Computed properties of C6H4ClP3 (P-1)

C6H4ClP3 was derived from C6H4ClN3 (P-1) by replacing N by P.

The geometry is from rVV10 (420 eV cutoff) under symmetry constraints. Single-point runs followed with the hybrid HSE06+D3(BJ) and the hybrid HISS. Values from r2SCAN+D3(BJ) follow a separate relaxation.

Computing times, on virtual CPUs of a shared AMD EPYC server
Method | k-points | One run
rVV10 | 5×5×5 | 2.2 min on 1 CPU
r2SCAN+D3(BJ) | 5×5×5 | 56 s on 2 CPUs
HSE06+D3(BJ) | 3×3×3 | 74 s on 2 CPUs
HISS | 3×3×3 | 80 s on 2 CPUs
One run is the wall time to compute the 28-atom cell from scratch, at fixed geometry with those k-points, plus any analysis of its bands, orbitals and charges, which differs between methods.

The formation energy's elemental references include diamond-cubic C and orthorhombic P. HISS is a doubly range-separated hybrid on PBE, with exact exchange only at middle range.

Triclinic, P-1 (No. 2), with a = 6.863 Å, b = 7.908 Å, c = 8.775 Å, α = 65.3°, β = 88.5°, γ = 68.4°
H 2i (0.541, 0.641, 0.077), 2i (0.062, 0.983, 0.304), 2i (0.276, 0.035, 0.856), 2i (0.091, 0.303, 0.577)
C 2i (0.355, 0.500, 0.246), 2i (0.541, 0.522, 0.199), 2i (0.671, 0.210, 0.497), 2i (0.768, 0.061, 0.661), 2i (0.372, 0.075, 0.755), 2i (0.264, 0.228, 0.600)
P 2i (0.405, 0.268, 0.426), 2i (0.785, 0.355, 0.338), 2i (0.349, 0.063, 0.174)
Cl 2i (0.110, 0.651, 0.117)

Property | rVV10 | HSE06+D3(BJ) | r2SCAN+D3(BJ) | HISS
Band gap (eV) | 0.63 | 1.09 | 1.14 | 1.16
Formation energy (eV/atom) | 0.146 | n/a | 0.185 | n/a
Volume per atom (Å³) | 14.21 | n/a | 14.28 | n/a

In rVV10 the gap is indirect; the valence edge is mainly P p and C p; the conduction edge is mainly C p and P p.

In rVV10 it is unstable against its elements.